Relaxed structures: Sc2ZnGeO6

The amount of F in Sc2ZnGeO6 was varied, by putting it in place of one O atom (4-fold site) in cells of 70, 40 and 10 atoms. In each cell the atoms and the lattice relaxed.

F substituting for O (4-fold site) in Sc2ZnGeO6 (R3), 2.38% F, relaxed in PBE:
70
Lattice="-5.2491 6.0739 4.808 2.6325 7.5855 -4.7902 -7.8728 -1.5282 -4.7945" pbc="T T T"
Ge -5.246 6.066 -9.294
Sc -5.216 6.044 -6.348
O -6.136 7.748 -5.507
O -8.87 9.06 -5.507
O -6.039 1.57 -5.369
O -8.599 6.054 -5.427
O -3.385 6.1 -5.38
O -0.957 7.63 -5.351
O -3.601 3.067 -5.346
O -6.124 4.443 -5.338
O -3.485 8.977 -5.339
Ge -7.887 7.693 -4.731
Ge -5.267 3.021 -4.464
Ge -2.618 7.56 -4.491
Sc -7.882 4.495 -4.18
Sc -2.633 4.54 -4.149
Sc -5.225 9.094 -4.092
O -7.076 -0.26 -3.163
O -9.793 1.721 -3.158
O -1.508 3.063 -3.156
O -9.729 4.354 -3.187
O -4.552 1.682 -3.132
O -6.788 3.036 -3.128
O -4.45 4.278 -3.117
O 0.773 4.328 -3.141
O -1.917 6.25 -3.144
O -9.381 7.621 -3.122
O -4.136 7.597 -3.12
O 1.132 7.633 -3.135
O -7.055 8.865 -3.124
O -1.822 8.871 -3.123
O -9.755 10.796 -3.13
O -4.493 10.822 -3.132
O -6.737 12.187 -3.146
F -7.014 6.039 -2.916
Zn -2.645 1.525 -2.82
Zn -10.508 6.097 -2.779
Zn -0.004 6.088 -2.807
Zn -7.84 10.625 -2.81
Zn -7.903 1.455 -2.656
Zn -2.58 10.632 -2.692
Zn -4.989 5.997 -2.333
Sc -0.006 3.035 -1.55
Sc -10.474 3.102 -1.593
Sc -7.918 7.645 -1.57
Sc -2.593 7.623 -1.564
Sc -5.275 2.994 -1.538
Sc -5.251 12.135 -1.539
O -0.887 1.414 -0.584
O -8.649 3.09 -0.569
O -3.416 3.074 -0.588
O -11.471 4.615 -0.59
O -6.188 4.619 -0.565
O -0.988 4.617 -0.583
O -8.742 5.973 -0.584
O -3.568 5.961 -0.64
O -6.027 7.615 -0.588
O -6.13 10.503 -0.568
O -3.584 9.153 -0.55
O -3.423 12.202 -0.544
Ge -2.657 4.542 0.272
Ge -7.867 4.558 0.293
Ge -5.258 9.094 0.295
Sc -2.623 1.521 0.641
Sc -10.504 6.069 0.641
Sc -5.28 6.082 0.722
Sc -2.645 10.628 0.696
O -4.125 4.617 1.624
O -7.097 5.851 1.671
O -4.541 7.787 1.664

F substituting for O (4-fold site) in Sc2ZnGeO6 (R3), 4.17% F, spin-polarized, relaxed in PBE:
40
Lattice="0.012 6.0695 4.8794 -5.2551 3.0215 -4.8757 -5.2426 -3.0282 4.8575" pbc="T T T"
Ge -5.282 3.02 -4.522
Sc -5.156 2.98 -1.6
O -6.118 4.73 -0.81
O -3.403 3.123 -0.559
O -6.102 1.454 -0.535
Ge -5.27 -0.014 0.313
Ge -2.617 4.556 0.321
Sc -7.883 1.518 0.611
Sc -2.639 1.529 0.619
Sc -5.311 6.049 0.704
O -6.767 0.053 1.644
O -1.488 0.1 1.692
O -4.434 1.231 1.694
O -9.662 1.287 1.652
O -1.973 3.234 1.688
O -4.165 4.627 1.687
O -4.548 7.767 1.673
O -7.059 5.916 1.77
F -6.985 2.997 1.94
Zn -4.933 2.975 2.393
Sc -7.914 4.613 3.174
Sc -5.344 -0.063 3.252
Sc -2.591 4.71 3.267
O -3.366 -0.067 4.094
O -3.64 2.977 4.09
O -6.104 -1.639 4.31
O -6.177 1.534 4.323
O -0.825 4.628 4.346
O -3.613 6.119 4.329
O -8.681 3.006 4.382
O -6.101 4.598 4.365
O -8.806 6.064 4.374
Ge -2.627 1.551 4.759
Sc -5.21 2.962 5.616
Zn -7.874 4.55 6.28
O -7.06 2.811 6.545
O -4.535 4.698 6.541
O -4.225 1.492 6.666
Zn -2.621 4.645 6.953
Zn -5.334 -0.073 7.054

F substituting for O (4-fold site) in Sc2ZnGeO6 (R3), 16.7% F, spin-polarized, relaxed in PBE (doubtful):
10
Lattice="2.6999 4.6037 0.0317 2.646 -4.5725 0.0183 -2.7279 -1.5521 -4.916" pbc="T T T"
Sc -0.134 -0.082 -4.17
O 1.058 -1.487 -3.212
O 0.8 -4.732 -3.113
F 0.8 1.492 -3.013
Zn 0.144 -3.02 -2.324
Sc 2.63 -1.407 -1.705
O 1.628 -3.06 -0.722
O 1.769 0.121 -0.651
O 1.876 2.998 -0.727
Ge 5.227 0.065 0.033

F substituting for O (4-fold site) in Sc2ZnGeO6 (R3), 16.7% F, spin-polarized, relaxed in r2SCAN:
10
Lattice="2.6784 4.5464 0.0247 2.5942 -4.4976 0.0114 -2.6828 -1.5389 -4.9299" pbc="T T T"
Sc -0.113 -0.078 -4.163
O 0.981 -1.449 -3.161
O 0.809 -4.61 -3.087
F 0.819 1.449 -2.979
Zn 0.117 -2.964 -2.292
Sc 2.581 -1.381 -1.801
O 1.872 2.965 -0.767
O 1.616 -3.04 -0.723
O 1.727 0.132 -0.683
Ge 2.515 -4.499 -0.101
